Relaxed structures: Mg12RhIn3

The amount of Al in Mg12RhIn3 was varied, by putting it in place of one In atom (site 2 of 2) in cells of 64 and 32 atoms. In each cell the atoms and the lattice relaxed.

Mg12RhIn3 (P4/mmm), relaxed in HSE06:
{"group": "P4/mmm", "cell": {"a": 4.376, "c": 17.711}, "sites": [["In", "1d", 0.5, 0.5, 0.5], ["In", "2h", 0.5, 0.5, 0.2401], ["Mg", "1a", 0, 0, 0], ["Mg", "1b", 0, 0, 0.5], ["Mg", "2g", 0, 0, 0.2378], ["Mg", "4i", 0, 0.5, 0.1058], ["Mg", "4i", 0, 0.5, 0.3686], ["Rh", "1c", 0.5, 0.5, 0]]}

Al substituting for In (site 2 of 2) in Mg12RhIn3 (P4/mmm), 8.33% Al, relaxed in r2SCAN:
{"group": "I4mm", "cell": {"a": 8.76, "c": 34.807}, "sites": [["Al", "2a", 0, 0, 0.3705], ["In", "2a", 0, 0, 0.1299], ["In", "2a", 0, 0, 0.5001], ["In", "2a", 0, 0, 0.6303], ["In", "2a", 0, 0, 0.8696], ["In", "2a", 0, 0, 0.9995], ["In", "4b", 0, 0.5, 0.1301], ["In", "4b", 0, 0.5, 0.3697], ["In", "4b", 0, 0.5, 0.4994], ["Mg", "8c", 0.2467, 0.2467, 0.3693], ["Mg", "8c", 0.2476, 0.2476, 0.2504], ["Mg", "8c", 0.2496, 0.2496, 0.6308], ["Mg", "8c", 0.2497, 0.2497, 0.4995], ["Mg", "8d", 0, 0.2469, 0.4337], ["Mg", "8d", 0, 0.2471, 0.3044], ["Mg", "8d", 0, 0.2498, 0.6976], ["Mg", "8d", 0, 0.25, 0.065], ["Mg", "8d", 0, 0.2501, 0.5651], ["Mg", "8d", 0, 0.2504, 0.1967], ["Mg", "8d", 0, 0.2508, 0.9342], ["Mg", "8d", 0, 0.2508, 0.8033], ["Rh", "2a", 0, 0, 0.25], ["Rh", "2a", 0, 0, 0.7508], ["Rh", "4b", 0, 0.5, 0.2505]]}

Al substituting for In (site 2 of 2) in Mg12RhIn3 (P4/mmm), 8.33% Al, relaxed in PBEsol:
{"group": "I4mm", "cell": {"a": 8.725, "c": 34.834}, "sites": [["Al", "2a", 0, 0, 0.3706], ["In", "2a", 0, 0, 0.1299], ["In", "2a", 0, 0, 0.5001], ["In", "2a", 0, 0, 0.6302], ["In", "2a", 0, 0, 0.8697], ["In", "2a", 0, 0, 0.9995], ["In", "4b", 0, 0.5, 0.13], ["In", "4b", 0, 0.5, 0.3698], ["In", "4b", 0, 0.5, 0.4994], ["Mg", "8c", 0.2468, 0.2468, 0.3693], ["Mg", "8c", 0.248, 0.248, 0.2504], ["Mg", "8c", 0.2497, 0.2497, 0.6307], ["Mg", "8c", 0.2498, 0.2498, 0.4996], ["Mg", "8d", 0, 0.2471, 0.4339], ["Mg", "8d", 0, 0.2474, 0.3042], ["Mg", "8d", 0, 0.2498, 0.6975], ["Mg", "8d", 0, 0.25, 0.0649], ["Mg", "8d", 0, 0.2501, 0.565], ["Mg", "8d", 0, 0.2503, 0.1968], ["Mg", "8d", 0, 0.2507, 0.9344], ["Mg", "8d", 0, 0.2507, 0.8033], ["Rh", "2a", 0, 0, 0.25], ["Rh", "2a", 0, 0, 0.7507], ["Rh", "4b", 0, 0.5, 0.2504]]}

Al substituting for In (site 2 of 2) in Mg12RhIn3 (P4/mmm), 16.7% Al, relaxed in r2SCAN:
{"group": "I4mm", "cell": {"a": 6.227, "c": 34.237}, "sites": [["Al", "2a", 0, 0, 0.1196], ["In", "2a", 0, 0, 0.2494], ["In", "2a", 0, 0, 0.3806], ["In", "2a", 0, 0, 0.6192], ["In", "2a", 0, 0, 0.7486], ["In", "2a", 0, 0, 0.8806], ["Mg", "4b", 0, 0.5, 0.001], ["Mg", "4b", 0, 0.5, 0.1194], ["Mg", "4b", 0, 0.5, 0.249], ["Mg", "4b", 0, 0.5, 0.3806], ["Mg", "8c", 0.2474, 0.2474, 0.1834], ["Mg", "8c", 0.2476, 0.2476, 0.0546], ["Mg", "8c", 0.2496, 0.2496, 0.4475], ["Mg", "8c", 0.2499, 0.2499, 0.8145], ["Rh", "2a", 0, 0, 0.0007], ["Rh", "2a", 0, 0, 0.5013]]}

Al substituting for In (site 2 of 2) in Mg12RhIn3 (P4/mmm), 16.7% Al, relaxed in PBEsol:
{"group": "I4mm", "cell": {"a": 6.199, "c": 34.326}, "sites": [["Al", "2a", 0, 0, 0.1197], ["In", "2a", 0, 0, 0.2495], ["In", "2a", 0, 0, 0.3806], ["In", "2a", 0, 0, 0.6193], ["In", "2a", 0, 0, 0.7487], ["In", "2a", 0, 0, 0.8806], ["Mg", "4b", 0, 0.5, 0.001], ["Mg", "4b", 0, 0.5, 0.1195], ["Mg", "4b", 0, 0.5, 0.249], ["Mg", "4b", 0, 0.5, 0.3805], ["Mg", "8c", 0.2476, 0.2476, 0.1836], ["Mg", "8c", 0.2477, 0.2477, 0.0545], ["Mg", "8c", 0.2497, 0.2497, 0.4474], ["Mg", "8c", 0.2499, 0.2499, 0.8144], ["Rh", "2a", 0, 0, 0.0006], ["Rh", "2a", 0, 0, 0.5012]]}

Al substituting for In (site 2 of 2) in Mg12RhIn3 (P4/mmm), 16.7% Al, relaxed in HSE06:
{"group": "I4mm", "cell": {"a": 6.249, "c": 34.371}, "sites": [["Al", "2a", 0, 0, 0.1195], ["In", "2a", 0, 0, 0.2494], ["In", "2a", 0, 0, 0.3809], ["In", "2a", 0, 0, 0.619], ["In", "2a", 0, 0, 0.7485], ["In", "2a", 0, 0, 0.881], ["Mg", "4b", 0, 0.5, 0.0011], ["Mg", "4b", 0, 0.5, 0.1191], ["Mg", "4b", 0, 0.5, 0.2488], ["Mg", "4b", 0, 0.5, 0.3808], ["Mg", "8c", 0.2474, 0.2474, 0.1832], ["Mg", "8c", 0.2474, 0.2474, 0.0542], ["Mg", "8c", 0.2496, 0.2496, 0.448], ["Mg", "8c", 0.2499, 0.2499, 0.8145], ["Rh", "2a", 0, 0, 0.0006], ["Rh", "2a", 0, 0, 0.5013]]}
